Relaxed structures: TaWS4

In TaWS4, a fraction x of the Ta atoms was replaced by Nb. Every composition used one cell of 12 atoms with 2 of these sites, and the atoms and the lattice relaxed.

TaWS4 (P1), relaxed in PBE+D3(BJ) (GPAW):
12
Lattice="-5.9874 -1.6183 0.102 0.0022 6.4654 0.0004 0.7932 3.2326 -5.5549" pbc="T T T"
S -1.02 3.233 -3.899
S -1.019 6.466 -3.899
S -3.941 1.614 -3.36
S -3.939 4.846 -3.36
W 0.385 1.616 -2.766
W 0.386 4.849 -2.766
S -1.436 1.617 -1.173
S -1.434 4.849 -1.173
S -4.307 -0.002 -0.626
S -4.305 3.23 -0.625
Ta -0.007 3.233 -0.017
Ta -0.006 6.465 -0.017

NbWS4 (P1), relaxed in PBE+D3(BJ) (GPAW):
12
Lattice="-5.9535 -1.6175 0.1072 0.0029 6.4593 0.0007 0.794 3.2293 -5.5497" pbc="T T T"
S -1.015 3.23 -3.894
S -1.013 6.46 -3.893
S -3.912 1.611 -3.351
S -3.91 4.841 -3.35
W 0.385 1.615 -2.755
W 0.386 4.844 -2.755
S -1.437 1.615 -1.175
S -1.435 4.845 -1.174
S -4.27 -0.003 -0.621
S -4.269 3.226 -0.621
Nb -0.005 3.23 -0.024
Nb -0.004 6.459 -0.023
